Relaxed structures: HfPd2

Biaxial strain was applied to HfPd2 in the (001) plane. Positive strain is tensile. The atoms and the rest of the lattice relaxed, so that the only stress is the imposed one.

HfPd2 (I4/mmm), relaxed in PBE (Quantum ESPRESSO):
{"group": "I4/mmm", "cell": {"a": 3.428, "c": 8.77}, "sites": [["Hf", "2a", 0, 0, 0], ["Pd", "4e", 0, 0, 0.339]]}

HfPd2 (I4/mmm), relaxed in WC (GPAW):
{"group": "I4/mmm", "cell": {"a": 3.396, "c": 8.645}, "sites": [["Hf", "2a", 0, 0, 0], ["Pd", "4e", 0, 0, 0.3379]]}

HfPd2 (I4/mmm), +0.8% biaxial strain in the (001) plane, relaxed in PBE (Quantum ESPRESSO):
{"group": "I4/mmm", "cell": {"a": 3.455, "c": 8.705}, "sites": [["Hf", "2a", 0, 0, 0], ["Pd", "4e", 0, 0, 0.3386]]}

HfPd2 (I4/mmm), +1.6% biaxial strain in the (001) plane, relaxed in PBE (Quantum ESPRESSO):
{"group": "I4/mmm", "cell": {"a": 3.483, "c": 8.643}, "sites": [["Hf", "2a", 0, 0, 0], ["Pd", "4e", 0, 0, 0.3382]]}

HfPd2 (I4/mmm), +2.4% biaxial strain in the (001) plane, relaxed in PBE (Quantum ESPRESSO):
{"group": "I4/mmm", "cell": {"a": 3.51, "c": 8.584}, "sites": [["Hf", "2a", 0, 0, 0], ["Pd", "4e", 0, 0, 0.3379]]}

HfPd2 (I4/mmm), +2.4% biaxial strain in the (001) plane, relaxed in WC (GPAW):
{"group": "I4/mmm", "cell": {"a": 3.477, "c": 8.466}, "sites": [["Hf", "2a", 0, 0, 0], ["Pd", "4e", 0, 0, 0.337]]}

HfPd2 (I4/mmm), +2.4% biaxial strain in the (001) plane, relaxed in r2SCAN (VASP):
{"group": "I4/mmm", "cell": {"a": 3.481, "c": 8.529}, "sites": [["Hf", "2a", 0, 0, 0], ["Pd", "4e", 0, 0, 0.3379]]}

HfPd2 (I4/mmm), +2.4% biaxial strain in the (001) plane, other dimensions held, relaxed in PBE (Quantum ESPRESSO):
{"group": "I4/mmm", "cell": {"a": 3.51, "c": 8.77}, "sites": [["Hf", "2a", 0, 0, 0], ["Pd", "4e", 0, 0, 0.3393]]}
